Relaxed structures: PbRuPAs

In PbRuPAs, every Ru atom was replaced by Rh, Os or Ir. Each began in the structure of PbRuPAs, and the atoms and the lattice relaxed within its symmetry.

PbRuPAs (P3m1), unstable to distortion according to a learned potential, relaxed in r2SCAN (VASP):
{"group": "P3m1", "cell": {"a": 3.653, "c": 8.419}, "sites": [["As", "1c", "2/3", "1/3", 0.2921], ["P", "1a", 0, 0, 0.9274], ["Pb", "1a", 0, 0, 0.5212], ["Ru", "1c", "2/3", "1/3", 0.0093]]}

PbRuPAs (P3m1), unstable to distortion according to a learned potential, relaxed in WC (GPAW):
{"group": "P3m1", "cell": {"a": 3.592, "c": 8.237}, "sites": [["As", "1c", "2/3", "1/3", 0.2936], ["P", "1a", 0, 0, 0.913], ["Pb", "1a", 0, 0, 0.5379], ["Ru", "1c", "2/3", "1/3", 0.0056]]}

PbRhPAs (P3m1), unstable to distortion according to a learned potential, relaxed in PBEsol (Quantum ESPRESSO):
{"group": "P3m1", "cell": {"a": 3.661, "c": 8.002}, "sites": [["As", "1c", "2/3", "1/3", 0.3015], ["P", "1a", 0, 0, 0.915], ["Pb", "1a", 0, 0, 0.5323], ["Rh", "1c", "2/3", "1/3", 0.0012]]}

PbRhPAs (P3m1), unstable to distortion according to a learned potential, relaxed in WC (GPAW):
{"group": "P3m1", "cell": {"a": 3.672, "c": 7.967}, "sites": [["As", "1c", "2/3", "1/3", 0.3029], ["P", "1a", 0, 0, 0.9129], ["Pb", "1a", 0, 0, 0.5332], ["Rh", "1c", "2/3", "1/3", 0.001]]}

PbOsPAs (P3m1), unstable to distortion according to a learned potential, relaxed in r2SCAN (VASP) (doubtful):
{"group": "P3m1", "cell": {"a": 3.712, "c": 8.325}, "sites": [["As", "1c", "2/3", "1/3", 0.2921], ["Os", "1c", "2/3", "1/3", 0.0087], ["P", "1a", 0, 0, 0.9309], ["Pb", "1a", 0, 0, 0.5183]]}

PbOsPAs (P3m1), unstable to distortion according to a learned potential, relaxed in WC (GPAW):
{"group": "P3m1", "cell": {"a": 3.667, "c": 8.128}, "sites": [["As", "1c", "2/3", "1/3", 0.2932], ["Os", "1c", "2/3", "1/3", 0.0035], ["P", "1a", 0, 0, 0.9193], ["Pb", "1a", 0, 0, 0.534]]}

PbIrPAs (P3m1), unstable to distortion according to a learned potential, relaxed in PBEsol (Quantum ESPRESSO):
{"group": "P3m1", "cell": {"a": 3.689, "c": 8.053}, "sites": [["As", "1c", "2/3", "1/3", 0.3004], ["Ir", "1c", "2/3", "1/3", 0.0028], ["P", "1a", 0, 0, 0.9205], ["Pb", "1a", 0, 0, 0.5263]]}

PbIrPAs (P3m1), unstable to distortion according to a learned potential, relaxed in WC (GPAW):
{"group": "P3m1", "cell": {"a": 3.694, "c": 8.034}, "sites": [["As", "1c", "2/3", "1/3", 0.3008], ["Ir", "1c", "2/3", "1/3", 0.0028], ["P", "1a", 0, 0, 0.919], ["Pb", "1a", 0, 0, 0.5273]]}
